Relaxed structures: TiO2

Films of TiO2 with (100) faces were cut to different thicknesses. Each has the bulk's composition, and bare surfaces. The in-plane lattice was held at the bulk's, and all atoms relaxed.

The (100) surface of TiO2 (P42/mnm), 4.6 Å film, relaxed in RPBE (SIESTA):
6
Lattice="4.6769 0 0 0 2.986 0 0 0 17.0948" pbc="T T F"
O 1.565 1.493 6.462
Ti 2.082 0 7.432
O 3.368 1.493 8.179
O 1.029 0 8.916
Ti 4.421 1.493 9.663
O 3.904 0 10.633

The (100) surface of TiO2 (P42/mnm), 6.9 Å film, relaxed in RPBE (SIESTA):
9
Lattice="4.6769 0 0 0 2.986 0 0 0 19.3919" pbc="T T F"
O 1.751 1.493 6.416
Ti 2.247 0 7.413
O 3.433 1.493 8.216
O 0.983 0 8.816
Ti 0 1.493 9.696
O 3.694 0 10.576
O 1.244 1.493 11.176
Ti 2.43 0 11.979
O 2.926 1.493 12.976

The (100) surface of TiO2 (P42/mnm), 9.2 Å film, relaxed in RPBE (SIESTA):
12
Lattice="4.6769 0 0 0 2.986 0 0 0 21.689" pbc="T T F"
O 1.658 1.493 6.355
Ti 2.137 0 7.347
O 3.367 1.493 8.153
O 0.947 0 8.749
Ti 4.504 1.493 9.614
O 3.755 0 10.53
O 1.417 1.493 11.159
Ti 2.166 0 12.076
O 3.285 1.493 12.94
O 1.029 0 13.536
Ti 4.476 1.493 14.342
O 3.996 0 15.334

The (100) surface of TiO2 (P42/mnm), 11.5 Å film, relaxed in RPBE (SIESTA):
15
Lattice="4.6769 0 0 0 2.986 0 0 0 23.9862" pbc="T T F"
O 1.756 1.493 6.352
Ti 2.233 0 7.349
O 3.446 1.493 8.161
O 1.004 0 8.737
Ti 4.62 1.493 9.622
O 3.789 0 10.527
O 1.442 1.493 11.092
Ti 2.338 0 11.993
O 3.235 1.493 12.894
O 0.888 0 13.459
Ti 0.056 1.493 14.364
O 3.673 0 15.249
O 1.231 1.493 15.825
Ti 2.444 0 16.637
O 2.92 1.493 17.635
